Tetragonal LaVSe4 from first principles

LaVSe4 was built from LaVO4 (I41/a) by replacing O by Se.

VASP relaxed the cell in r2SCAN, with PBE PAW potentials (V_sv, Se, La), a 520 eV cutoff, Gaussian smearing of 0.02 eV. That geometry also served for G0W0@r2SCAN (VASP). A copy was also relaxed with PBEsol (Quantum ESPRESSO).

Computing times, on virtual CPUs of a shared Intel Xeon server
Method | k-points | One run
r2SCAN (VASP) | 4×4×4 | not given
r2SCAN (GPAW) | 4×4×4 | 34 min on 8 CPUs
PBEsol (Quantum ESPRESSO) | 4×4×4 | not given
MS2 (GPAW) | 4×4×4 | 35 min on 8 CPUs
revPBE0 (VASP) | 3×3×3 | not given
HSE06 (VASP) | 3×3×3 | not given
G0W0@r2SCAN (VASP) | 2×2×2 | not given
evGW@r2SCAN (VASP) | 2×2×2 | not given
One run is the wall time to compute the 12-atom cell from scratch, at fixed geometry with those k-points, plus any analysis of its bands, orbitals and charges, which differs between methods. Semilocal runs correct the energies, forces and stresses of revPBE0 (VASP) and HSE06 (VASP) for a coarse k-mesh, and a single run's time leaves them out.

The G0W0@r2SCAN gap is rough, as its basis and k-mesh aren't fully converged.

The crystal is tetragonal (I41/a). Its primitive cell in extended XYZ format, in Å:
12
Lattice="0 -6.5473 0 -6.5473 0 0 3.2737 -3.2737 -7.6456" pbc="T T T"
Se 0.885 -4.992 -2.608
Se -4.158 -1.555 -1.215
Se 1.718 -5.663 -6.431
Se -1.718 -4.158 -5.037
Se -0.885 -1.555 -2.608
Se -2.389 -4.992 -1.215
Se -1.718 -7.432 -6.431
Se 1.718 -2.389 -5.037
V 0 -3.274 -3.823
V -3.274 -3.274 0
La -3.274 -6.547 -3.823
La 0 0 0

At 0 K, PBEsol finds a vibration that is very soft or unstable, though optPBE-vdW in the program VASP finds no imaginary vibration at the zone centre.

Property | r2SCAN | G0W0@r2SCAN | PBEsol
Band gap (eV) | 0.60 | 1.38 | 0.33
Formation energy (eV/atom) | −1.234 | n/a | −0.987
Volume per atom (Å³) | 27.31 | n/a | 26.19
Bulk modulus (GPa) | 55 | n/a | n/a

In r2SCAN the gap is direct; the valence edge is mainly Se p; the conduction edge is mainly V d. evGW@r2SCAN tends to overestimate gaps. The self-consistent evGW@r2SCAN in the program VASP gives a band gap of 1.87 eV. revPBE0 typically makes a semiconductor's gap 0.6 eV too wide. The hybrid revPBE0 in the program VASP disagrees on the band gap, giving 1.87 eV.